Relaxed structures: NaHTe

In NaHTe, every Na atom was replaced by Li, K or Ag. Each began in the structure of NaHTe, and the atoms and the lattice relaxed within its symmetry.

NaHTe (P21/m), relaxed in optB88-vdW (VASP):
{"group": "P2_1/m", "cell": {"a": 4.449, "b": 4.917, "c": 6.658, "beta": 101.77}, "sites": [["H", "2e", 0.4561, 0.75, 0.0858], ["Na", "2e", 0.265, 0.25, 0.2473], ["Te", "2e", 0.2172, 0.25, 0.7314]]}

NaHTe (P21/m), relaxed in vdW-DF3-opt2 (Quantum ESPRESSO):
{"group": "P2_1/m", "cell": {"a": 4.434, "b": 4.897, "c": 6.635, "beta": 102.35}, "sites": [["H", "2e", 0.4523, 0.75, 0.0821], ["Na", "2e", 0.2668, 0.25, 0.2472], ["Te", "2e", 0.2166, 0.25, 0.7311]]}

NaHTe (P21/m), relaxed in r2SCAN50+SOC (our DFT code):
{"group": "P2_1/m", "cell": {"a": 4.447, "b": 4.91, "c": 6.668, "beta": 100.97}, "sites": [["H", "2e", 0.4599, 0.75, 0.0903], ["Na", "2e", 0.2603, 0.25, 0.2517], ["Te", "2e", 0.2222, 0.25, 0.7352]]}

LiHTe (P21/m), unstable to distortion according to a learned potential, relaxed in vdW-DF3-opt2 (Quantum ESPRESSO):
{"group": "P2_1/m", "cell": {"a": 4.15, "b": 4.371, "c": 6.557, "beta": 98.48}, "sites": [["H", "2e", 0.4439, 0.25, 0.9467], ["Li", "2e", 0.329, 0.25, 0.3015], ["Te", "2e", 0.1694, 0.25, 0.7261]]}

LiHTe (P21/m), unstable to distortion according to a learned potential, relaxed in r2SCAN (GPAW) (doubtful: it relaxed to a cell whose proportions differ from the given one's by over 8%):
{"group": "P2_1/m", "cell": {"a": 4.177, "b": 4.393, "c": 6.914, "beta": 98.97}, "sites": [["H", "2e", 0.4513, 0.25, 0.9277], ["Li", "2e", 0.3205, 0.25, 0.3141], ["Te", "2e", 0.1834, 0.25, 0.7222]]}

LiHTe (P21/m), unstable to distortion according to a learned potential, relaxed in r2SCAN50+SOC (our DFT code) (doubtful: it relaxed to a cell whose proportions differ from the given one's by over 8%):
{"group": "P2_1/m", "cell": {"a": 4.14, "b": 4.329, "c": 7.101, "beta": 98.9}, "sites": [["H", "2e", 0.447, 0.25, 0.917], ["Li", "2e", 0.3196, 0.25, 0.3234], ["Te", "2e", 0.1859, 0.25, 0.7171]]}

KHTe (P21/m), relaxed in vdW-DF3-opt2 (Quantum ESPRESSO):
{"group": "P2_1/m", "cell": {"a": 4.745, "b": 5.367, "c": 7.171, "beta": 104.59}, "sites": [["H", "2e", 0.456, 0.75, 0.0926], ["K", "2e", 0.2658, 0.25, 0.2429], ["Te", "2e", 0.2244, 0.25, 0.7327]]}

KHTe (P21/m), relaxed in r2SCAN (GPAW):
{"group": "P2_1/m", "cell": {"a": 4.793, "b": 5.421, "c": 7.237, "beta": 102.81}, "sites": [["H", "2e", 0.4626, 0.75, 0.1], ["K", "2e", 0.2626, 0.25, 0.2458], ["Te", "2e", 0.2295, 0.25, 0.7377]]}

KHTe (P21/m), relaxed in HSE06 (our DFT code):
{"group": "P2_1/m", "cell": {"a": 4.846, "b": 5.498, "c": 7.327, "beta": 102.36}, "sites": [["H", "2e", 0.4654, 0.75, 0.1038], ["K", "2e", 0.2601, 0.25, 0.2475], ["Te", "2e", 0.2302, 0.25, 0.7387]]}

KHTe (P21/m), relaxed in r2SCAN50+SOC (our DFT code):
{"group": "P2_1/m", "cell": {"a": 4.801, "b": 5.429, "c": 7.248, "beta": 102.34}, "sites": [["H", "2e", 0.4644, 0.75, 0.1021], ["K", "2e", 0.2601, 0.25, 0.2471], ["Te", "2e", 0.232, 0.25, 0.7393]]}

AgHTe (P21/m), relaxed in optB88-vdW (VASP):
{"group": "P2_1/m", "cell": {"a": 5.105, "b": 4.872, "c": 5.111, "beta": 93.67}, "sites": [["Ag", "2e", 0.4101, 0.75, 0.6084], ["H", "2e", 0.0596, 0.75, 0.3641], ["Te", "2e", 0.2334, 0.25, 0.8268]]}

AgHTe (P21/m), relaxed in vdW-DF3-opt2 (Quantum ESPRESSO):
{"group": "P2_1/m", "cell": {"a": 4.975, "b": 4.847, "c": 5.039, "beta": 93.56}, "sites": [["Ag", "2e", 0.3905, 0.75, 0.5905], ["H", "2e", 0.3695, 0.25, 0.0692], ["Te", "2e", 0.1669, 0.25, 0.7697]]}

AgHTe (P21/m), relaxed in r2SCAN (GPAW):
{"group": "P2_1/m", "cell": {"a": 5.163, "b": 4.85, "c": 5.195, "beta": 94.59}, "sites": [["Ag", "2e", 0.4167, 0.75, 0.6087], ["H", "2e", 0.049, 0.75, 0.365], ["Te", "2e", 0.2408, 0.25, 0.8142]]}

AgHTe (P21/m), relaxed in HSE06 (our DFT code) (doubtful: it relaxed to a cell whose proportions differ from the given one's by over 8%):
{"group": "P2_1/m", "cell": {"a": 5.369, "b": 4.864, "c": 5.693, "beta": 94.01}, "sites": [["Ag", "2e", 0.3763, 0.75, 0.5603], ["H", "2e", 0.3561, 0.25, 0.9942], ["Te", "2e", 0.1961, 0.25, 0.7325]]}

AgHTe (P21/m), relaxed in r2SCAN50+SOC (our DFT code) (doubtful: it relaxed to a cell whose proportions differ from the given one's by over 8%):
{"group": "P2_1/m", "cell": {"a": 5.246, "b": 4.886, "c": 5.523, "beta": 92.87}, "sites": [["Ag", "2e", 0.3601, 0.75, 0.5473], ["H", "2e", 0.3287, 0.25, 0.0127], ["Te", "2e", 0.1913, 0.25, 0.7382]]}

AgHTe (P21/m), held on the lattice of NaHTe, relaxed in PBEsol (our DFT code):
{"group": "P2_1/m", "cell": {"a": 4.407, "b": 4.877, "c": 6.607, "beta": 103.11}, "sites": [["Ag", "2e", 0.0562, 0.75, 0.9028], ["H", "2e", 0.4465, 0.75, 0.1177], ["Te", "2e", 0.1846, 0.25, 0.7255]]}

AgHTe (P21/m), held on the lattice of NaHTe, relaxed in vdW-DF3-opt2 (Quantum ESPRESSO):
{"group": "P2_1/m", "cell": {"a": 4.432, "b": 4.9, "c": 6.631, "beta": 102.3}, "sites": [["Ag", "2e", 0.051, 0.75, 0.8976], ["H", "2e", 0.4424, 0.75, 0.1158], ["Te", "2e", 0.1971, 0.25, 0.7205]]}

AgHTe (P21/m), held on the lattice of NaHTe, relaxed in r2SCAN (GPAW):
{"group": "P2_1/m", "cell": {"a": 4.462, "b": 4.931, "c": 6.674, "beta": 101.36}, "sites": [["Ag", "2e", 0.057, 0.75, 0.9005], ["H", "2e", 0.4496, 0.75, 0.1206], ["Te", "2e", 0.1996, 0.25, 0.7266]]}

AgHTe (P21/m), held on the lattice of NaHTe, relaxed in HSE06 (our DFT code):
{"group": "P2_1/m", "cell": {"a": 4.479, "b": 4.929, "c": 6.755, "beta": 101.88}, "sites": [["Ag", "2e", 0.0515, 0.75, 0.8959], ["H", "2e", 0.4578, 0.75, 0.1337], ["Te", "2e", 0.1852, 0.25, 0.7285]]}

AgHTe (P21/m), held on the lattice of NaHTe, relaxed in r2SCAN50+SOC (our DFT code):
{"group": "P2_1/m", "cell": {"a": 4.454, "b": 4.883, "c": 6.697, "beta": 101.2}, "sites": [["Ag", "2e", 0.038, 0.75, 0.8866], ["H", "2e", 0.4533, 0.75, 0.1378], ["Te", "2e", 0.1941, 0.25, 0.7284]]}
